Relaxed structures: MgGeSn2O6

In MgGeSn2O6, every Ge atom was replaced by Zn or Pb. Each began in the structure of MgGeSn2O6, and the atoms and the lattice relaxed within its symmetry.

MgGeSn2O6 (R3), relaxed in PBE (GPAW):
{"group": "R3", "cell": {"a": 5.437, "c": 14.803}, "sites": [["Ge", "3a", 0, 0, 0.3691], ["Mg", "3a", 0, 0, 0.6414], ["O", "9b", 0.0015, 0.315, 0.2424], ["O", "9b", 0.0244, 0.6305, 0.4191], ["Sn", "3a", 0, 0, 0.1553], ["Sn", "3a", 0, 0, 0.8496]]}

MgGeSn2O6 (R3), relaxed in LDA (CP2K):
{"group": "R3", "cell": {"a": 5.35, "c": 14.409}, "sites": [["Ge", "3a", 0, 0, 0.6314], ["Mg", "3a", 0, 0, 0.3584], ["O", "9b", 0.001, 0.3112, 0.7567], ["O", "9b", 0.0641, 0.7051, 0.9148], ["Sn", "3a", 0, 0, 0.1486], ["Sn", "3a", 0, 0, 0.8471]]}

MgPbSn2O6 (R3), relaxed in LDA (CP2K):
{"group": "R3", "cell": {"a": 5.447, "c": 14.633}, "sites": [["Mg", "3a", 0, 0, 0.3585], ["O", "9b", 0.0206, 0.3512, 0.4254], ["O", "9b", 0.0995, 0.7429, 0.9151], ["Pb", "3a", 0, 0, 0.6236], ["Sn", "3a", 0, 0, 0.1502], ["Sn", "3a", 0, 0, 0.846]]}
